Relaxed structures: VNbC2

One point defect at a time was put into VNbC2: C vacancy; Nb vacancy; V-on-Nb antisite. The perfect cell has 28 atoms. Its lattice was held, and the atoms relaxed.

A neutral C vacancy in VNbC2 (R-3m), 28-atom cell, relaxed in PBE (VASP):
{"group": "R3", "cell": {"a": 8.135, "c": 14.891}, "sites": [["C", "3a", 0, 0, 0.6741], ["C", "9b", 0.0458, 0.8095, 0.3384], ["C", "9b", 0.0503, 0.8098, 0.8502], ["C", "9b", 0.1427, 0.4277, 0.6742], ["C", "9b", 0.1434, 0.4269, 0.1836], ["Nb", "3a", 0, 0, 0.4261], ["Nb", "9b", 0.0455, 0.7999, 0.091], ["Nb", "9b", 0.141, 0.4287, 0.4312], ["V", "3a", 0, 0, 0.9292], ["V", "9b", 0.0424, 0.8083, 0.5936], ["V", "9b", 0.1243, 0.4095, 0.9336]]}

A neutral Nb vacancy in VNbC2 (R-3m), 28-atom cell, relaxed in PBE (VASP):
{"group": "R-3", "cell": {"a": 8.135, "c": 14.891}, "sites": [["C", "6c", 0, 0, 0.2441], ["C", "18f", 0.0447, 0.8075, 0.422], ["C", "18f", 0.0478, 0.8099, 0.9119], ["Nb", "18f", 0.0538, 0.8086, 0.669], ["V", "3b", 0, 0, 0.5], ["V", "18f", 0.0575, 0.8264, 0.1616]]}

A neutral V-on-Nb antisite in VNbC2 (R-3m), 28-atom cell, relaxed in PBE (VASP):
{"group": "R-3", "cell": {"a": 8.135, "c": 14.891}, "sites": [["C", "6c", 0, 0, 0.2456], ["C", "18f", 0.0458, 0.8136, 0.9131], ["C", "18f", 0.0473, 0.8096, 0.4217], ["Nb", "18f", 0.0505, 0.8079, 0.6675], ["V", "3a", 0, 0, 0], ["V", "3b", 0, 0, 0.5], ["V", "18f", 0.048, 0.8163, 0.1642]]}
